Computed properties of KLaBr3Cl (R3m)

This crystal was derived from RbLaCl4 (R-3m; itself made from SrCl2 by substitution) by replacing Rb by K, then replacing 75% of the Cl by Br in an ordered pattern.

How was it computed?
PBE: plane-wave DFT (Quantum ESPRESSO), gave the structure
PET-MAD-S 1.6+D3(BJ): machine-learned potential, relaxed for itself

Computing times, on virtual CPUs of a shared server
Method | k-points | One run
PBE (Quantum ESPRESSO) | 6×6×6 | 2.5 min on 4 CPUs
PBE0@PBE (GPAW) | 4×4×4 | not given
PET-MAD-S 1.6+D3(BJ) | n/a | under 1 s on 1 CPU
One run is the wall time to compute the 6-atom cell from scratch, at fixed geometry with those k-points, plus any analysis of its bands, orbitals and charges, which differs between methods.

The formation energy's elemental references include the Br2 molecule.

Where are the atoms?
data_KLaBr3Cl
_symmetry_space_group_name_H-M 'R3m'
_symmetry_Int_Tables_number 160
_cell_length_a 5.218
_cell_length_b 5.218
_cell_length_c 26.775
_cell_angle_alpha 90
_cell_angle_beta 90
_cell_angle_gamma 120
loop_
_atom_site_label
_atom_site_fract_x
_atom_site_fract_y
_atom_site_fract_z
Br1 0 0 0.8609
Br2 0 0 0.6094
Br3 0 0 0.3896
Cl1 0 0 0.1412
K1 0 0 0.0001
La1 0 0 0.4987

K has 7 Br at 3.37 to 3.73 Å; La has 5 Br at 2.92 to 3.11 and 3 Cl at 3.08 Å.

What does the calculation predict?
Method | Band gap (eV) | Formation energy (eV/atom) | Volume per atom (Å³) | Bulk modulus (GPa)
PBE | 3.53 | −2.087 | 35.08 | n/a
PET-MAD-S 1.6+D3(BJ) | n/a | −2.452 | 33.36 | 22

In PBE the gap is nearly direct; the valence edge is mainly Br p; the conduction edge is mainly La f.

What is known of its stability?
At 0 K, PET-MAD-S 1.6+D3(BJ) finds no imaginary vibration in a supercell of 24 atoms. Its PBE energy of mixing from KLaCl4 and KLaBr4 in the R-3m structure is +4 meV/atom.